Relaxed structures: MgZn5S4Se2

In MgZn5S4Se2, one Zn atom in 10 (site 4 of 5) was replaced by Cu, Ga or In. All runs used one cell of 24 atoms, in which the atoms and the lattice relaxed.

Cu substituting for Zn (site 4 of 5) in MgZn5S4Se2 (Cm), 1 in 10, relaxed in r2SCAN:
24
Lattice="-0.0043 -3.8537 -6.4041 0.0052 -3.8535 6.4039 -10.1815 1.9279 -0.0075" pbc="T T T"
Se -7.937 -1.964 -5.596
Zn -4.462 -3.853 -3.247
Mg -1.124 -1.927 -3.224
Zn -7.968 -1.909 -3.137
S -9.037 -3.853 -2.387
S -2.313 -3.857 -2.379
Se -5.654 -1.928 -2.374
S -9.033 0 -2.364
Zn -9.135 -3.852 -0.064
Cu -9.14 0.001 -0.066
Zn -2.268 -3.835 -0.039
Zn -2.267 -0.018 -0.04
Zn -5.579 -5.78 0.073
Zn -5.579 -1.926 0.076
S -1.158 -5.78 0.715
S -1.138 -1.926 0.697
S -4.467 -3.854 0.818
Se -7.931 -1.887 0.807
S -4.465 0.002 0.816
Mg -1.135 -1.926 3.143
Zn -4.46 -3.853 3.16
Zn -7.964 -1.943 3.267
S -2.308 -3.851 4.024
Se -5.65 -1.925 4.028

Cu substituting for Zn (site 4 of 5) in MgZn5S4Se2 (Cm), 1 in 10, relaxed in PBEsol:
24
Lattice="-0.0052 -3.8258 -6.3703 0.0063 -3.8258 6.3703 -10.1277 1.9144 -0.0091" pbc="T T T"
Se -7.898 -1.96 -5.57
Zn -4.44 -3.825 -3.233
Mg -1.112 -1.913 -3.207
Zn -7.925 -1.894 -3.126
S -8.979 -3.825 -2.373
S -2.31 -3.83 -2.36
Se -5.627 -1.914 -2.36
S -8.975 0.001 -2.341
Zn -9.083 -3.825 -0.063
Cu -9.101 0.001 -0.074
Zn -2.259 -3.807 -0.037
Zn -2.257 -0.017 -0.039
Zn -5.552 -5.738 0.076
Zn -5.551 -1.912 0.079
S -1.149 -5.738 0.703
S -1.122 -1.913 0.679
S -4.443 -3.826 0.815
Se -7.892 -1.863 0.8
S -4.44 0.002 0.812
Zn -4.437 -3.825 3.141
Mg -1.123 -1.913 3.12
Zn -7.92 -1.93 3.244
S -2.304 -3.822 4.009
Se -5.622 -1.911 4.009

Ga substituting for Zn (site 4 of 5) in MgZn5S4Se2 (Cm), 1 in 10, relaxed in r2SCAN:
24
Lattice="0.0144 -3.9153 -6.4126 0.0128 -3.9328 6.4233 -10.2508 1.9972 -0.0014" pbc="T T T"
Mg -1.155 -1.939 -3.263
Zn -4.484 -3.9 -3.243
Zn -7.991 -1.914 -3.126
S -9.074 -3.897 -2.429
S -2.309 -3.89 -2.383
Se -5.663 -1.943 -2.375
S -9.104 0.036 -2.425
Zn -9.181 -3.901 -0.09
Zn -2.284 -3.913 -0.037
Ga -9.17 0.001 0.033
Zn -2.344 0.035 -0.037
Zn -5.569 -5.86 0.078
Zn -5.537 -1.982 0.079
S -1.149 -5.869 0.688
Se -7.91 -5.769 0.84
S -4.453 -3.934 0.829
Se -7.881 -2.054 0.845
S -1.3 -1.922 0.755
S -4.532 0.026 0.822
Zn -4.481 -3.915 3.174
Mg -1.177 -1.95 3.209
Zn -7.981 -1.958 3.291
S -2.313 -3.926 4.042
Se -5.656 -1.952 4.039

Ga substituting for Zn (site 4 of 5) in MgZn5S4Se2 (Cm), 1 in 10, relaxed in PBEsol:
24
Lattice="0.0114 -3.8994 -6.3685 0.0187 -3.92 6.381 -10.1807 1.994 -0.009" pbc="T T T"
Zn -4.459 -3.882 -3.226
Mg -1.143 -1.93 -3.232
Zn -7.944 -1.901 -3.097
S -9.005 -3.881 -2.428
S -2.301 -3.878 -2.37
Se -5.627 -1.931 -2.366
S -9.032 0.037 -2.374
Zn -9.143 -3.884 -0.115
Zn -2.26 -3.898 -0.042
Zn -2.328 0.035 -0.044
Zn -5.521 -5.836 0.076
Zn -5.503 -1.972 0.072
Ga -9.069 0.006 0.059
S -1.151 -5.849 0.68
S -1.254 -1.913 0.715
Se -7.858 -5.719 0.833
S -4.42 -3.91 0.815
Se -7.84 -2.066 0.841
S -4.503 0.024 0.809
Zn -4.45 -3.898 3.145
Mg -1.165 -1.944 3.172
Zn -7.929 -1.956 3.281
S -2.3 -3.91 4.012
Se -5.614 -1.944 4.007

In substituting for Zn (site 4 of 5) in MgZn5S4Se2 (Cm), 1 in 10, relaxed in r2SCAN:
24
Lattice="0.0599 -3.8972 -6.4412 0.0001 -3.9564 6.4775 -10.3479 2.0414 0.0385" pbc="T T T"
Se -7.952 -1.857 -5.61
Mg -1.155 -1.896 -3.311
Zn -4.476 -3.849 -3.224
Zn -8.021 -1.894 -3.15
S -9.157 0.088 -2.575
S -9.114 -3.861 -2.389
Se -5.688 -1.898 -2.364
S -2.302 -3.822 -2.339
Zn -9.213 -3.907 -0.028
Zn -2.31 -3.878 0.011
In -9.372 -0.136 0.02
Zn -2.399 0.097 -0.012
Zn -5.604 -5.841 0.119
Zn -5.51 -1.959 0.094
S -1.114 -5.828 0.689
S -4.476 -3.93 0.879
Se -7.808 -2.138 0.923
S -1.489 -1.859 0.901
S -4.58 0.075 0.859
Zn -4.511 -3.893 3.23
Zn -8.011 -1.912 3.348
Mg -1.212 -1.926 3.334
S -2.34 -3.931 4.118
Se -5.687 -1.925 4.106

In substituting for Zn (site 4 of 5) in MgZn5S4Se2 (Cm), 1 in 10, relaxed in PBEsol:
24
Lattice="0.0279 -3.9133 -6.3981 0.0087 -3.9335 6.4105 -10.2816 2.0094 0.012" pbc="T T T"
Mg -1.169 -1.928 -3.281
Zn -4.49 -3.886 -3.23
Zn -7.994 -1.9 -3.101
S -9.131 0.046 -2.488
S -9.081 -3.887 -2.438
S -2.327 -3.866 -2.365
Se -5.667 -1.931 -2.365
Zn -9.215 -3.895 -0.11
Zn -2.301 -3.915 -0.035
Zn -2.386 0.059 -0.035
Zn -5.552 -5.848 0.071
Zn -5.494 -1.981 0.074
In -9.207 -0.026 0.11
S -1.142 -5.86 0.65
S -4.449 -3.938 0.833
S -1.446 -1.906 0.812
S -4.556 0.045 0.828
Se -7.86 -5.673 0.866
Se -7.803 -2.167 0.884
Zn -4.494 -3.908 3.167
Zn -7.99 -1.949 3.309
Mg -1.205 -1.943 3.253
S -2.34 -3.933 4.048
Se -5.664 -1.945 4.032
